Relaxed structures: TiMoSeTe3

In TiMoSeTe3, every Ti atom was replaced by Zr or Hf. Each began in the structure of TiMoSeTe3, and the atoms and the lattice relaxed within its symmetry.

TiMoSeTe3 (P3m1), relaxed in rev-vdW-DF2 (VASP):
{"group": "P3m1", "cell": {"a": 3.57, "c": 13.534}, "sites": [["Mo", "1b", "1/3", "2/3", 0.7545], ["Se", "1b", "1/3", "2/3", 0.1249], ["Te", "1a", 0, 0, 0.6216], ["Te", "1a", 0, 0, 0.8876], ["Te", "1b", "1/3", "2/3", 0.3758], ["Ti", "1a", 0, 0, 0.2356]]}

HfMoSeTe3 (P3m1), held on the lattice of TiMoSeTe3, relaxed in rev-vdW-DF2 (VASP):
{"group": "P3m1", "cell": {"a": 3.573, "c": 13.501}, "sites": [["Hf", "1a", 0, 0, 0.236], ["Mo", "1b", "1/3", "2/3", 0.7547], ["Se", "1b", "1/3", "2/3", 0.1148], ["Te", "1a", 0, 0, 0.6219], ["Te", "1a", 0, 0, 0.8875], ["Te", "1b", "1/3", "2/3", 0.3851]]}
